Relaxed structures: Zr5Ge4

One point defect at a time was put into Zr5Ge4: Ge vacancy (8-fold site); H interstitial. The perfect cell has 36 atoms. Its lattice was held, and the atoms relaxed.

Zr5Ge4 (P63/mcm), relaxed in r2SCAN+D3(BJ)-ATM:
{"group": "P6_3/mcm", "cell": {"a": 8.313, "c": 5.677}, "sites": [["Ge", "2b", 0, 0, 0], ["Ge", "6g", 0, 0.3909, 0.75], ["Zr", "4d", "1/3", "2/3", 0], ["Zr", "6g", 0, 0.2721, 0.25]]}

A neutral Ge vacancy (8-fold site) in Zr5Ge4 (P63/mcm), 36-atom cell, relaxed in r2SCAN:
{"group": "P-31m", "cell": {"a": 8.339, "c": 11.401}, "sites": [["Ge", "1b", 0, 0, 0.5], ["Ge", "2e", 0, 0, 0.249], ["Ge", "6k", 0, 0.3876, 0.8758], ["Ge", "6k", 0, 0.3908, 0.3734], ["Zr", "2c", "1/3", "2/3", 0], ["Zr", "2d", "1/3", "2/3", 0.5], ["Zr", "4h", "1/3", "2/3", 0.2484], ["Zr", "6k", 0, 0.2666, 0.1224], ["Zr", "6k", 0, 0.2722, 0.6235]]}

A neutral Ge vacancy (8-fold site) in Zr5Ge4 (P63/mcm), 36-atom cell, relaxed in PBEsol:
{"group": "P-31m", "cell": {"a": 8.266, "c": 11.27}, "sites": [["Ge", "1b", 0, 0, 0.5], ["Ge", "2e", 0, 0, 0.249], ["Ge", "6k", 0, 0.3874, 0.8753], ["Ge", "6k", 0, 0.3894, 0.3731], ["Zr", "2c", "1/3", "2/3", 0], ["Zr", "2d", "1/3", "2/3", 0.5], ["Zr", "4h", "1/3", "2/3", 0.2486], ["Zr", "6k", 0, 0.2668, 0.1215], ["Zr", "6k", 0, 0.2733, 0.6235]]}

A neutral Ge vacancy (8-fold site) in Zr5Ge4 (P63/mcm), 36-atom cell, relaxed in r2SCAN+D3(BJ)-ATM:
{"group": "P-31m", "cell": {"a": 8.313, "c": 11.354}, "sites": [["Ge", "1b", 0, 0, 0.5], ["Ge", "2e", 0, 0, 0.2492], ["Ge", "6k", 0, 0.3877, 0.8758], ["Ge", "6k", 0, 0.3904, 0.3733], ["Zr", "2c", "1/3", "2/3", 0], ["Zr", "2d", "1/3", "2/3", 0.5], ["Zr", "4h", "1/3", "2/3", 0.2484], ["Zr", "6k", 0, 0.2663, 0.1221], ["Zr", "6k", 0, 0.2726, 0.6235]]}

A neutral H interstitial in Zr5Ge4 (P63/mcm), 36-atom cell, relaxed in r2SCAN:
37
Lattice="8.3389 0 0 -4.1694 7.2217 0 0 0 11.4011" pbc="T T T"
Ge -2.442 4.383 1.292
Zr -1.125 1.957 1.43
Ge 1.634 2.825 1.428
Zr 3.045 5.255 1.423
Zr -1.9 7.217 1.421
Ge 0.913 7.219 1.42
Zr 4.169 2.401 2.85
H 4.169 4.376 2.85
Zr 0 4.814 2.85
Ge 4.169 7.211 2.85
Zr 1.125 1.957 4.27
Ge 6.705 2.825 4.272
Zr 5.294 5.255 4.278
Ge -0.913 7.219 4.28
Zr 1.9 7.217 4.279
Ge 2.442 4.383 4.408
Ge 8.336 0.002 5.703
Zr 4.174 2.401 5.703
Zr -0.043 4.825 5.716
Zr 2.265 0.014 7.131
Ge 5.073 0.004 7.134
Zr 7.201 1.968 7.121
Ge 1.626 2.834 7.118
Ge 5.793 4.4 7.135
Zr 3.033 5.266 7.134
Ge 0 0.013 8.551
Zr 4.169 2.414 8.551
Zr 0 4.816 8.551
Ge 3.266 0.004 9.967
Zr 6.074 0.014 9.971
Zr 1.138 1.968 9.98
Ge -1.626 2.834 9.983
Ge 2.546 4.4 9.966
Zr -3.033 5.266 9.968
Ge 0.003 0.002 11.398
Zr 4.165 2.401 11.399
Zr 0.043 4.825 11.386

A neutral H interstitial in Zr5Ge4 (P63/mcm), 36-atom cell, relaxed in PBEsol:
37
Lattice="8.2655 0 0 -4.1328 7.1581 0 0 0 11.2704" pbc="T T T"
Ge -2.438 4.353 1.297
Zr -1.123 1.947 1.414
Ge 1.614 2.791 1.41
Zr 3.007 5.205 1.399
Zr -1.875 7.153 1.404
Ge 0.913 7.155 1.404
Zr 4.133 2.374 2.818
H 4.133 4.343 2.818
Zr 0 4.77 2.818
Ge 4.133 7.147 2.818
Zr 1.123 1.947 4.221
Ge 6.652 2.791 4.225
Zr 5.258 5.205 4.236
Ge -0.913 7.155 4.231
Zr 1.875 7.153 4.231
Ge 2.438 4.353 4.338
Ge -0.002 0.005 5.641
Zr 4.139 2.38 5.639
Zr -0.035 4.782 5.649
Zr 2.257 0.012 7.049
Zr -1.132 1.961 7.043
Ge 1.608 2.798 7.037
Ge 5.041 0.004 7.05
Ge 5.739 4.371 7.053
Zr 3.004 5.209 7.051
Ge 0 0.012 8.453
Zr 4.133 2.391 8.453
Zr 0 4.773 8.453
Ge 3.224 0.004 9.855
Zr 6.008 0.012 9.856
Zr 1.132 1.961 9.863
Ge -1.608 2.798 9.869
Ge 2.527 4.371 9.852
Zr -3.004 5.209 9.855
Ge 0.002 0.005 11.264
Zr 4.126 2.38 11.267
Zr 0.035 4.782 11.256

A neutral H interstitial in Zr5Ge4 (P63/mcm), 36-atom cell, relaxed in r2SCAN+D3(BJ)-ATM:
37
Lattice="8.3128 0 0 -4.1564 7.1991 0 0 0 11.3542" pbc="T T T"
Ge -2.438 4.372 1.292
Zr -1.123 1.953 1.424
Ge 1.628 2.814 1.422
Zr 3.033 5.237 1.416
Zr -1.892 7.194 1.415
Ge 0.913 7.197 1.415
Zr 4.156 2.392 2.839
H 4.156 4.363 2.839
Zr 0 4.799 2.839
Ge 4.156 7.188 2.839
Zr 1.123 1.953 4.253
Ge 6.685 2.814 4.255
Zr 5.28 5.237 4.261
Ge -0.913 7.197 4.262
Zr 1.892 7.194 4.262
Ge 2.438 4.372 4.385
Ge 8.31 0.003 5.68
Zr 4.161 2.393 5.68
Zr -0.041 4.81 5.692
Zr 2.26 0.013 7.101
Ge 5.06 0.004 7.104
Zr 7.178 1.964 7.093
Ge 1.62 2.823 7.089
Ge 5.774 4.389 7.106
Zr 3.023 5.247 7.104
Ge 0 0.013 8.516
Zr 4.156 2.406 8.516
Zr 0 4.8 8.516
Ge 3.253 0.004 9.927
Zr 6.052 0.013 9.93
Zr 1.135 1.964 9.939
Ge -1.62 2.823 9.942
Ge 2.539 4.389 9.925
Zr -3.023 5.247 9.928
Zr 0.041 4.81 11.339
Ge 0.002 0.003 11.351
Zr 4.151 2.393 11.352
